Relaxed structures: Zr5TaZn4

One point defect at a time was put into Zr5TaZn4: Ta-on-Zn antisite (next to 6 Zn and 8 Zr); Zn vacancy (next to 1 Ta, 5 Zn and 8 Zr); Zr vacancy (site 1 of 3). The perfect cell has 40 atoms. Its lattice was held, and the atoms relaxed.

A neutral Ta-on-Zn antisite (next to 6 Zn and 8 Zr) in Zr5TaZn4 (P4/mmm), 40-atom cell, relaxed in r2SCAN:
{"group": "I4mm", "cell": {"a": 6.65, "c": 34.159}, "sites": [["Ta", "2a", 0, 0, 0.0001], ["Ta", "2a", 0, 0, 0.2991], ["Ta", "2a", 0, 0, 0.5004], ["Ta", "4b", 0, 0.5, 0.0002], ["Zn", "2a", 0, 0, 0.103], ["Zn", "2a", 0, 0, 0.202], ["Zn", "2a", 0, 0, 0.3958], ["Zn", "2a", 0, 0, 0.6032], ["Zn", "2a", 0, 0, 0.7001], ["Zn", "2a", 0, 0, 0.7985], ["Zn", "2a", 0, 0, 0.8979], ["Zn", "4b", 0, 0.5, 0.1031], ["Zn", "4b", 0, 0.5, 0.2006], ["Zn", "4b", 0, 0.5, 0.2986], ["Zn", "4b", 0, 0.5, 0.3976], ["Zr", "8c", 0.2489, 0.2489, 0.4469], ["Zr", "8c", 0.2495, 0.2495, 0.7497], ["Zr", "8c", 0.2495, 0.2495, 0.1519], ["Zr", "8c", 0.2499, 0.2499, 0.0535], ["Zr", "8c", 0.2499, 0.2499, 0.848]]}

A neutral Ta-on-Zn antisite (next to 6 Zn and 8 Zr) in Zr5TaZn4 (P4/mmm), 40-atom cell, relaxed in PBEsol:
{"group": "I4mm", "cell": {"a": 6.688, "c": 32.706}, "sites": [["Ta", "2a", 0, 0, 0.0003], ["Ta", "2a", 0, 0, 0.2995], ["Ta", "2a", 0, 0, 0.5001], ["Ta", "4b", 0, 0.5, 0.0001], ["Zn", "2a", 0, 0, 0.1011], ["Zn", "2a", 0, 0, 0.2012], ["Zn", "2a", 0, 0, 0.3981], ["Zn", "2a", 0, 0, 0.6015], ["Zn", "2a", 0, 0, 0.6996], ["Zn", "2a", 0, 0, 0.7993], ["Zn", "2a", 0, 0, 0.8994], ["Zn", "4b", 0, 0.5, 0.1012], ["Zn", "4b", 0, 0.5, 0.1999], ["Zn", "4b", 0, 0.5, 0.2993], ["Zn", "4b", 0, 0.5, 0.3994], ["Zr", "8c", 0.2495, 0.2495, 0.7497], ["Zr", "8c", 0.2496, 0.2496, 0.1507], ["Zr", "8c", 0.2497, 0.2497, 0.4488], ["Zr", "8c", 0.25, 0.25, 0.5516], ["Zr", "8c", 0.25, 0.25, 0.8493]]}

A neutral Zn vacancy (next to 1 Ta, 5 Zn and 8 Zr) in Zr5TaZn4 (P4/mmm), 40-atom cell, relaxed in r2SCAN:
{"group": "I4mm", "cell": {"a": 6.65, "c": 34.159}, "sites": [["Ta", "2a", 0, 0, 0.5017], ["Ta", "2a", 0, 0, 0.997], ["Ta", "4b", 0, 0.5, 0.4984], ["Zn", "2a", 0, 0, 0.1043], ["Zn", "2a", 0, 0, 0.2018], ["Zn", "2a", 0, 0, 0.2993], ["Zn", "2a", 0, 0, 0.6019], ["Zn", "2a", 0, 0, 0.7018], ["Zn", "2a", 0, 0, 0.8003], ["Zn", "2a", 0, 0, 0.898], ["Zn", "4b", 0, 0.5, 0.1032], ["Zn", "4b", 0, 0.5, 0.2016], ["Zn", "4b", 0, 0.5, 0.2996], ["Zn", "4b", 0, 0.5, 0.3964], ["Zr", "8c", 0.24, 0.24, 0.4449], ["Zr", "8c", 0.2454, 0.2454, 0.3487], ["Zr", "8c", 0.2475, 0.2475, 0.0528], ["Zr", "8c", 0.249, 0.249, 0.6523], ["Zr", "8c", 0.2497, 0.2497, 0.7505]]}

A neutral Zn vacancy (next to 1 Ta, 5 Zn and 8 Zr) in Zr5TaZn4 (P4/mmm), 40-atom cell, relaxed in PBEsol:
{"group": "I4mm", "cell": {"a": 6.688, "c": 32.706}, "sites": [["Ta", "2a", 0, 0, 0.5027], ["Ta", "2a", 0, 0, 0.9972], ["Ta", "4b", 0, 0.5, 0.4983], ["Zn", "2a", 0, 0, 0.1021], ["Zn", "2a", 0, 0, 0.2016], ["Zn", "2a", 0, 0, 0.2991], ["Zn", "2a", 0, 0, 0.6008], ["Zn", "2a", 0, 0, 0.7009], ["Zn", "2a", 0, 0, 0.8015], ["Zn", "2a", 0, 0, 0.8995], ["Zn", "4b", 0, 0.5, 0.1017], ["Zn", "4b", 0, 0.5, 0.2011], ["Zn", "4b", 0, 0.5, 0.3001], ["Zn", "4b", 0, 0.5, 0.398], ["Zr", "8c", 0.2405, 0.2405, 0.4468], ["Zr", "8c", 0.2449, 0.2449, 0.3495], ["Zr", "8c", 0.2479, 0.2479, 0.0511], ["Zr", "8c", 0.249, 0.249, 0.7506], ["Zr", "8c", 0.2497, 0.2497, 0.6514]]}

A neutral Zr vacancy (site 1 of 3) in Zr5TaZn4 (P4/mmm), 40-atom cell, relaxed in r2SCAN:
{"group": "I4/mmm", "cell": {"a": 6.65, "c": 34.159}, "sites": [["Ta", "8f", 0.25, 0.25, 0.25], ["Zn", "16m", 0.2285, 0.2285, 0.0446], ["Zn", "16m", 0.2434, 0.2434, 0.3549], ["Zr", "2b", 0, 0, 0.5], ["Zr", "4c", 0, 0.5, 0], ["Zr", "4e", 0, 0, 0.0983], ["Zr", "4e", 0, 0, 0.1957], ["Zr", "4e", 0, 0, 0.3035], ["Zr", "4e", 0, 0, 0.4069], ["Zr", "8g", 0, 0.5, 0.0954], ["Zr", "8g", 0, 0.5, 0.1959]]}

A neutral Zr vacancy (site 1 of 3) in Zr5TaZn4 (P4/mmm), 40-atom cell, relaxed in PBEsol:
{"group": "I4/mmm", "cell": {"a": 6.688, "c": 32.706}, "sites": [["Ta", "8f", 0.25, 0.25, 0.25], ["Zn", "16m", 0.2253, 0.2253, 0.0446], ["Zn", "16m", 0.2431, 0.2431, 0.3531], ["Zr", "2b", 0, 0, 0.5], ["Zr", "4c", 0, 0.5, 0], ["Zr", "4e", 0, 0, 0.0998], ["Zr", "4e", 0, 0, 0.1975], ["Zr", "4e", 0, 0, 0.3015], ["Zr", "4e", 0, 0, 0.4064], ["Zr", "8g", 0, 0.5, 0.0965], ["Zr", "8g", 0, 0.5, 0.1979]]}
